Relaxed structures: Sc4Ru3In

In Sc4Ru3In, one Sc atom in 16 was replaced by Mg, Ti or Zr. All runs used one cell of 32 atoms, in which the atoms and the lattice relaxed.

Sc4Ru3In (P4/mmm), relaxed in HSE06:
{"group": "P4/mmm", "cell": {"a": 4.573, "c": 6.736}, "sites": [["In", "1d", 0.5, 0.5, 0.5], ["Ru", "1a", 0, 0, 0], ["Ru", "1b", 0, 0, 0.5], ["Ru", "1c", 0.5, 0.5, 0], ["Sc", "4i", 0, 0.5, 0.2276]]}

Mg substituting for Sc in Sc4Ru3In (P4/mmm), 1 in 16, relaxed in r2SCAN:
32
Lattice="0 9.1762 0 -9.1118 0 0 4.5559 4.5881 6.7172" pbc="T T T"
Ru -6.82 2.294 0.004
Ru -2.292 2.294 0.004
Ru -4.556 4.589 0.007
Ru -4.556 9.175 0.007
Sc -4.556 2.294 1.537
Sc -6.865 4.573 1.535
Sc -2.247 4.573 1.535
Sc -4.556 6.882 1.531
Sc 0 6.882 1.531
Sc -6.865 9.191 1.535
Sc -2.247 9.191 1.535
Mg 0 2.294 1.558
In -2.235 2.294 3.334
In 2.235 2.294 3.334
Ru -4.556 4.596 3.352
Ru 0 4.604 3.389
In -6.815 6.882 3.36
In -2.297 6.882 3.36
Ru -4.556 9.168 3.352
Ru 0 9.161 3.389
Sc -4.556 11.47 5.144
Sc -2.274 4.591 5.17
Sc 2.274 4.591 5.17
Sc 0 6.882 5.167
Sc -2.274 9.173 5.17
Sc 2.274 9.173 5.17
Sc 0 11.47 5.191
Sc -4.556 6.882 5.254
Ru -4.556 9.193 6.71
Ru -2.282 11.47 6.714
Ru 2.282 11.47 6.714
Ru -4.556 13.748 6.71

Mg substituting for Sc in Sc4Ru3In (P4/mmm), 1 in 16, relaxed in PBEsol:
32
Lattice="0 9.0964 0 -9.0332 0 0 4.5166 4.5482 6.656" pbc="T T T"
Ru -6.758 2.274 0.001
Ru -2.275 2.274 0.001
Ru -4.517 4.549 0.006
Ru -4.517 9.095 0.006
Sc -4.517 2.274 1.525
Sc -6.805 4.533 1.524
Sc -2.228 4.533 1.524
Sc -4.517 6.822 1.521
Sc 0 6.822 1.522
Sc -6.805 9.112 1.524
Sc -2.228 9.112 1.524
Mg 0 2.274 1.551
In -2.221 2.274 3.307
In 2.221 2.274 3.307
Ru -4.517 4.555 3.321
In -6.755 6.822 3.329
In -2.278 6.822 3.329
Ru -4.517 9.09 3.321
Ru 0 4.568 3.363
Ru 0 9.077 3.363
Sc -2.254 4.551 5.119
Sc 2.254 4.551 5.119
Sc 0 6.822 5.114
Sc -2.254 9.093 5.119
Sc 2.254 9.093 5.119
Sc -4.517 11.37 5.096
Sc 0 11.37 5.14
Sc -4.517 6.822 5.201
Ru -4.517 9.116 6.647
Ru -4.517 13.625 6.647
Ru -2.262 11.37 6.653
Ru 2.262 11.37 6.653

Mg substituting for Sc in Sc4Ru3In (P4/mmm), 1 in 16, relaxed in HSE06:
32
Lattice="0 9.1535 0 -9.0981 0 0 4.549 4.5768 6.7241" pbc="T T T"
Ru -6.809 2.288 0.003
Ru -2.289 2.288 0.003
Ru -4.549 4.579 0.007
Ru -4.549 9.152 0.007
Sc -4.549 2.288 1.531
Mg 0 2.288 1.541
Sc -6.853 4.562 1.528
Sc -2.245 4.562 1.528
Sc -4.549 6.865 1.525
Sc 0 6.865 1.525
Sc -6.853 9.168 1.528
Sc -2.245 9.168 1.528
In -2.23 2.288 3.338
In 2.23 2.288 3.338
Ru -4.549 4.585 3.356
Ru 0 4.591 3.39
In -6.805 6.865 3.364
In -2.293 6.865 3.364
Ru -4.549 9.145 3.356
Ru 0 9.139 3.39
Sc -2.271 4.579 5.186
Sc 2.271 4.579 5.186
Sc 0 6.865 5.181
Sc -2.271 9.151 5.186
Sc 2.271 9.151 5.186
Sc -4.549 11.442 5.161
Sc 0 11.442 5.203
Sc -4.549 6.865 5.268
Ru -4.549 9.171 6.717
Ru -2.277 11.442 6.723
Ru 2.277 11.442 6.723
Ru -4.549 13.713 6.717

Ti substituting for Sc in Sc4Ru3In (P4/mmm), 1 in 16, relaxed in r2SCAN:
32
Lattice="0 9.1522 0 -9.1286 0 0 4.5643 4.5761 6.7109" pbc="T T T"
Ru -4.564 0.011 0.01
Ru 0 0.053 0.026
Ru 0 4.524 0.026
Ru -4.564 4.565 0.01
Ru -6.9 2.288 0.053
Ru -2.229 2.288 0.053
Ti 0 2.288 1.45
Sc -6.855 4.578 1.547
Sc -2.273 4.578 1.547
Sc 0 6.864 1.514
Sc -6.855 9.15 1.547
Sc -2.273 9.15 1.547
Sc -4.564 2.288 1.58
Sc -4.564 6.864 1.558
In -2.185 2.288 3.316
In 2.185 2.288 3.316
Ru 0 4.52 3.319
Ru 0 9.208 3.319
Ru -4.564 4.582 3.358
In -2.245 6.864 3.363
In 2.245 6.864 3.363
Ru -4.564 9.146 3.358
Sc -4.564 6.864 5.144
Sc -4.564 11.44 5.115
Sc -2.284 4.569 5.169
Sc 2.284 4.569 5.169
Sc 0 6.864 5.214
Sc -2.284 9.159 5.169
Sc 2.284 9.159 5.169
Sc 0 11.44 5.201
Ru -2.292 11.44 6.709
Ru 2.292 11.44 6.709

Ti substituting for Sc in Sc4Ru3In (P4/mmm), 1 in 16, relaxed in PBEsol:
32
Lattice="0 9.0693 0 -9.0476 0 0 4.5238 4.5347 6.6517" pbc="T T T"
Ru -4.524 0.011 0.011
Ru 0 0.05 0.024
Ru -4.524 4.524 0.011
Ru 0 4.484 0.024
Ru -6.837 2.267 0.051
Ru -2.211 2.267 0.051
Ti 0 2.267 1.442
Sc -6.794 4.537 1.538
Sc -2.254 4.537 1.538
Sc 0 6.802 1.501
Sc -6.794 9.067 1.538
Sc -2.254 9.067 1.538
Sc -4.524 2.267 1.575
Sc -4.524 6.802 1.553
In -2.163 2.267 3.288
In 2.163 2.267 3.288
Ru -4.524 4.54 3.329
Ru 0 4.479 3.287
In -2.219 6.802 3.333
In 2.219 6.802 3.333
Ru -4.524 9.064 3.329
Ru 0 9.125 3.287
Sc -2.263 4.528 5.12
Sc 2.263 4.528 5.12
Sc -4.524 6.802 5.092
Sc -2.263 9.076 5.12
Sc 2.263 9.076 5.12
Sc -4.524 11.337 5.063
Sc 0 6.802 5.169
Sc 0 11.337 5.155
Ru -2.272 11.337 6.649
Ru 2.272 11.337 6.649

Ti substituting for Sc in Sc4Ru3In (P4/mmm), 1 in 16, relaxed in HSE06:
32
Lattice="0 9.1379 0 -9.1131 0 0 4.5565 4.569 6.7134" pbc="T T T"
Ru -4.557 0.01 0.011
Ru 0 0.054 0.028
Ru 0 4.515 0.028
Ru -4.557 4.559 0.011
Ru -6.844 6.853 0
Ru -2.269 6.853 0
Ru -6.891 2.284 0.05
Ru -2.222 2.284 0.05
Ti 0 2.284 1.431
Sc -6.843 4.571 1.538
Sc -2.27 4.571 1.538
Sc -4.557 6.853 1.544
Sc 0 6.853 1.51
Sc -6.843 9.136 1.538
Sc -2.27 9.136 1.538
Sc -4.557 2.284 1.565
In -2.183 2.284 3.314
In 2.183 2.284 3.314
Ru 0 4.516 3.322
Ru 0 9.191 3.322
Ru -4.557 4.574 3.358
In -2.246 6.853 3.366
In 2.246 6.853 3.366
Ru -4.557 9.132 3.358
Sc -4.557 11.422 5.137
Sc -2.279 4.561 5.184
Sc 2.279 4.561 5.184
Sc -4.557 6.853 5.156
Sc 0 6.853 5.223
Sc -2.279 9.146 5.184
Sc 2.279 9.146 5.184
Sc 0 11.422 5.211

Zr substituting for Sc in Sc4Ru3In (P4/mmm), 1 in 16, relaxed in r2SCAN:
32
Lattice="0 9.1608 0 -9.1948 0 0 4.5974 4.5804 6.7312" pbc="T T T"
Ru 0 0.018 0.01
Ru -6.912 2.29 0.008
Ru -2.283 2.29 0.008
Ru 0 4.563 0.01
Sc -4.597 2.29 1.544
Zr 0 2.29 1.548
Sc -6.877 4.587 1.548
Sc -2.318 4.587 1.548
Sc -4.597 6.871 1.543
Sc 0 6.871 1.541
Sc -6.877 9.154 1.548
Sc -2.318 9.154 1.548
Ru 0 4.555 3.34
Ru 0 9.186 3.34
Ru -4.597 4.577 3.367
In -2.287 6.871 3.361
In 2.287 6.871 3.361
Ru -4.597 9.164 3.367
In -6.871 11.451 3.385
In -2.324 11.451 3.385
Sc -4.597 6.871 5.149
Sc -2.3 4.581 5.19
Sc 2.3 4.581 5.19
Sc 0 6.871 5.192
Sc -2.3 9.16 5.19
Sc 2.3 9.16 5.19
Sc -4.597 11.451 5.198
Sc 0 11.451 5.181
Ru 0 4.586 6.723
Ru 0 9.156 6.723
Ru -2.301 11.451 6.729
Ru 2.301 11.451 6.729

Zr substituting for Sc in Sc4Ru3In (P4/mmm), 1 in 16, relaxed in PBEsol:
32
Lattice="0 9.0779 0 -9.1116 0 0 4.5558 4.539 6.6709" pbc="T T T"
Ru 0 0.017 0.01
Ru -6.848 2.269 0.008
Ru -2.264 2.269 0.008
Ru 0 4.522 0.01
Sc -4.556 2.269 1.533
Zr 0 2.269 1.541
Sc -6.814 4.545 1.539
Sc -2.297 4.545 1.539
Sc -4.556 6.808 1.534
Sc 0 6.808 1.532
Sc -6.814 9.071 1.539
Sc -2.297 9.071 1.539
Ru -4.556 4.536 3.337
Ru 0 4.512 3.308
In -2.267 6.808 3.331
In 2.267 6.808 3.331
Ru -4.556 9.081 3.337
Ru 0 9.105 3.308
In -6.806 11.347 3.355
In -2.305 11.347 3.355
Sc -2.28 4.54 5.14
Sc 2.28 4.54 5.14
Sc -4.556 6.808 5.1
Sc 0 6.808 5.141
Sc -2.28 9.077 5.14
Sc 2.28 9.077 5.14
Sc -4.556 11.347 5.149
Sc 0 11.347 5.13
Ru 0 4.544 6.662
Ru 0 9.073 6.662
Ru -2.279 11.347 6.669
Ru 2.279 11.347 6.669

Zr substituting for Sc in Sc4Ru3In (P4/mmm), 1 in 16, relaxed in HSE06:
32
Lattice="0 9.1482 0 -9.178 0 0 4.589 4.5741 6.7328" pbc="T T T"
Ru 0 0.019 0.012
Ru -6.902 2.287 0.01
Ru -2.276 2.287 0.01
Ru 0 4.555 0.012
Sc -4.589 2.287 1.535
Zr 0 2.287 1.535
Sc -6.866 4.581 1.537
Sc -2.312 4.581 1.537
Sc -4.589 6.861 1.531
Sc 0 6.861 1.53
Sc -6.866 9.142 1.537
Sc -2.312 9.142 1.537
Ru 0 4.55 3.341
Ru 0 9.172 3.341
Ru -4.589 4.571 3.367
In -2.283 6.861 3.362
In 2.283 6.861 3.362
Ru -4.589 9.151 3.367
In -6.863 11.435 3.384
In -2.315 11.435 3.384
Sc -2.296 4.574 5.202
Sc 2.296 4.574 5.202
Sc -4.589 6.861 5.16
Sc 0 6.861 5.207
Sc -2.296 9.149 5.202
Sc 2.296 9.149 5.202
Sc -4.589 11.435 5.208
Sc 0 11.435 5.196
Ru 0 4.579 6.726
Ru 0 9.143 6.726
Ru -2.297 11.435 6.73
Ru 2.297 11.435 6.73
